Relaxed structures: Ag8Cu

Biaxial strain was applied to Ag8Cu in the (100) plane. Positive strain is tensile. Indices refer to the conventional cell of the ordered crystal (C2/m). On the cubic axes of the simpler crystal in which Cu and Ag aren't told apart, (100) is of the type {322}. The atoms and the rest of the lattice relaxed, so that the only stress is the imposed one.

Ag8Cu (C2/m), +1.5% biaxial strain in the (100) plane, relaxed in r2SCAN (VASP):
{"group": "C2/m", "cell": {"a": 9.679, "b": 2.906, "c": 11.744, "beta": 112.44}, "sites": [["Ag", "4i", 0.006, 0, 0.3308], ["Ag", "4i", 0.1536, 0.5, 0.8962], ["Ag", "4i", 0.1677, 0.5, 0.5603], ["Ag", "4i", 0.1685, 0.5, 0.2072], ["Cu", "2a", 0, 0, 0]]}

Ag8Cu (C2/m), +1.5% biaxial strain in the (100) plane, relaxed in PBEsol (VASP):
{"group": "C2/m", "cell": {"a": 9.54, "b": 2.876, "c": 11.612, "beta": 112.55}, "sites": [["Ag", "4i", 0.0055, 0, 0.3308], ["Ag", "4i", 0.1549, 0.5, 0.8956], ["Ag", "4i", 0.1675, 0.5, 0.5598], ["Ag", "4i", 0.1684, 0.5, 0.2086], ["Cu", "2a", 0, 0, 0]]}

Ag8Cu (C2/m), +3% biaxial strain in the (100) plane, relaxed in r2SCAN (VASP):
{"group": "C2/m", "cell": {"a": 9.603, "b": 2.949, "c": 11.752, "beta": 111.09}, "sites": [["Ag", "4i", 0.0054, 0, 0.33], ["Ag", "4i", 0.1545, 0.5, 0.8969], ["Ag", "4i", 0.1676, 0.5, 0.56], ["Ag", "4i", 0.1676, 0.5, 0.207], ["Cu", "2a", 0, 0, 0]]}

Ag8Cu (C2/m), +3% biaxial strain in the (100) plane, relaxed in PBEsol (VASP):
{"group": "C2/m", "cell": {"a": 9.474, "b": 2.919, "c": 11.599, "beta": 111.12}, "sites": [["Ag", "4i", 0.005, 0, 0.3302], ["Ag", "4i", 0.1555, 0.5, 0.8963], ["Ag", "4i", 0.1674, 0.5, 0.5596], ["Ag", "4i", 0.1677, 0.5, 0.2083], ["Cu", "2a", 0, 0, 0]]}

Ag8Cu (C2/m), +4.5% biaxial strain in the (100) plane, relaxed in r2SCAN (VASP) (doubtful: two programs disagree under PBEsol):
{"group": "C2/m", "cell": {"a": 9.531, "b": 2.992, "c": 11.763, "beta": 109.73}, "sites": [["Ag", "4i", 0.0046, 0, 0.3292], ["Ag", "4i", 0.1554, 0.5, 0.8977], ["Ag", "4i", 0.1666, 0.5, 0.2063], ["Ag", "4i", 0.1675, 0.5, 0.5597], ["Cu", "2a", 0, 0, 0]]}

Ag8Cu (C2/m), +4.5% biaxial strain in the (100) plane, relaxed in PBEsol (VASP) (doubtful: two programs disagree under PBEsol):
{"group": "C2/m", "cell": {"a": 9.321, "b": 2.961, "c": 11.726, "beta": 110.08}, "sites": [["Ag", "4i", 0.0035, 0, 0.329], ["Ag", "4i", 0.1573, 0.5, 0.8972], ["Ag", "4i", 0.167, 0.5, 0.5588], ["Ag", "4i", 0.167, 0.5, 0.2087], ["Cu", "2a", 0, 0, 0]]}

Ag8Cu (C2/m), +4.5% biaxial strain in the (100) plane, other dimensions held, relaxed in r2SCAN (VASP):
{"group": "C2/m", "cell": {"a": 9.746, "b": 2.992, "c": 12.149, "beta": 112.11}, "sites": [["Ag", "4i", 0.0047, 0, 0.3295], ["Ag", "4i", 0.1547, 0.5, 0.8972], ["Ag", "4i", 0.1671, 0.5, 0.5594], ["Ag", "4i", 0.1674, 0.5, 0.2066], ["Cu", "2a", 0, 0, 0]]}

Ag8Cu (C2/m), +4.5% biaxial strain in the (100) plane, other dimensions held, relaxed in PBEsol (VASP):
{"group": "C2/m", "cell": {"a": 9.606, "b": 2.961, "c": 11.997, "beta": 112.14}, "sites": [["Ag", "4i", 0.0041, 0, 0.3297], ["Ag", "4i", 0.1563, 0.5, 0.8965], ["Ag", "4i", 0.167, 0.5, 0.559], ["Ag", "4i", 0.1673, 0.5, 0.2084], ["Cu", "2a", 0, 0, 0]]}
